PtCo3Pd (Imm2)

PtCo3Pd was built from FeCo3Pd (Imm2; itself made from Co by substitution) by replacing Fe by Pt.

Method
Our DFT code relaxed the cell in PBEsol, with our DFT code's soft PAW datasets, plane waves to 420 eV, Gaussian smearing of 0.1 eV. That geometry also served for the hybrid HSE06 (our DFT code) and r2SCAN (VASP). A copy was also relaxed with the machine-learned potential MACE-MPA-0.

Computing times, on virtual CPUs of a shared AMD EPYC server
Method | k-points | One run
PBEsol (our DFT code) | 13×13×13 | 3.8 min on 2 CPUs
r2SCAN (VASP) | 13×13×13 | not given
HSE06 (our DFT code) | 11×11×11 | 2.4 min on 16 CPUs
HISS (our DFT code) | 11×11×11 | 3.9 min on 16 CPUs
MACE-MPA-0 | n/a | under 1 s on 1 CPU
PBEsol+DMFT (w2dynamics) | 14×14×14 | not given
One run is the wall time to compute the 5-atom cell from scratch, at fixed geometry with those k-points, plus any analysis of its bands, orbitals and charges, which differs between methods. DMFT's k-points and times are for primitive cells, which can have fewer atoms, and one run covers its bands and all the iterations of its loop.

HSE06 tends to make a metal's bands too wide and its moments too large, so a GGA is often nearer to measurement. The density of states is a broadened average over interpolated bands, and can be 20% or more from the value at the Fermi level itself. Bulk PtCo3Pd was computed with parallel spins. At its relaxed geometry under PBEsol, the lower of two antiparallel starts ends about 55 meV per magnetic atom higher, and no other order was tried.

Structure
The crystal is orthorhombic (Imm2). Its primitive cell in fractional coordinates:
a, b, c = 2.627, 3.581, 6.941 Å; α, β, γ = 104.95°, 100.91°, 90°
Pt 0.7978 0.7978 0.5957
Co 0.3991 0.3991 0.7981
Co 0.1939 0.1939 0.3878
Co 0.6061 0.6061 0.2122
Pd 0.0031 0.0031 0.0062

Properties
Property | Method and value
Spin moment per atom (μB) | PBEsol gives 1.20, HSE06 gives 1.39, r2SCAN gives 1.32
Volume per atom (Å³) | PBEsol gives 12.37, MACE-MPA-0 gives 13.05
Bulk modulus (GPa) | MACE-MPA-0 gives 203
Density of states at E_F (states/eV per atom) | PBEsol gives 1.06, HSE06 gives 0.35, r2SCAN gives 0.86

It has no band gap in PBEsol, and the states at the Fermi level are mainly Co d. It has none in HSE06 or HISS either. r2SCAN in our DFT code has no result, as it relaxes the parent to another structure. Dynamical mean-field theory (PBEsol+DMFT in w2dynamics; U = 7.3 eV and J = 0.88 eV on Co d; U = 5.1 eV and J = 0.7 eV on Pd d) describes the paramagnet at 600 K. Such results depend on U and J. The paramagnet is a metal whose quasiparticles are damped, so its mass enhancement is rough. It has a mass enhancement of 3.4 and unscreened d moments of up to 1.4 μB.

Stability
At 0 K, MACE-MPA-0 finds no imaginary vibration in a supercell of 40 atoms.